Relaxed structures: MoReS2Se2

Sheets with different numbers of (100) layers were taken from layered MoReS2Se2, stacked as in the bulk. Indices refer to the conventional cell of the ordered crystal (Cm). On the hexagonal axes of the simpler crystal in which Mo and Re aren't told apart, (100) is of the type {0001}. Each sheet stands free in vacuum, and its atoms and in-plane lattice relaxed.

MoReS2Se2 (Cm), relaxed in PBE+D3(BJ) (VASP):
{"group": "Cm", "cell": {"a": 12.5, "b": 3.171, "c": 5.559, "beta": 98.73}, "sites": [["Mo", "2a", 0.0058, 0, 0.9822], ["Re", "2a", 0.0067, 0.5, 0.5232], ["S", "2a", 0.1243, 0, 0.3747], ["S", "2a", 0.1355, 0.5, 0.8809], ["Se", "2a", 0.3599, 0, 0.7857], ["Se", "2a", 0.3699, 0.5, 0.2873]]}

A sheet of MoReS2Se2 (Cm), 2 layers, relaxed in PBE+D3(BJ) (VASP):
12
Lattice="5.5692 0 0 0 3.1698 0 0 0 22.5818" pbc="T T F"
S 0.923 1.585 6.498
S 3.708 0 6.63
Mo 0.094 0 8.094
Re 2.672 1.585 8.088
Se 3.716 0 9.784
Se 0.924 1.585 9.892
S 5.542 0 12.668
S 2.774 1.585 12.83
Re 1.7 0 14.277
Mo 4.751 1.585 14.284
Se 2.78 1.585 15.946
Se 5.55 0 16.106
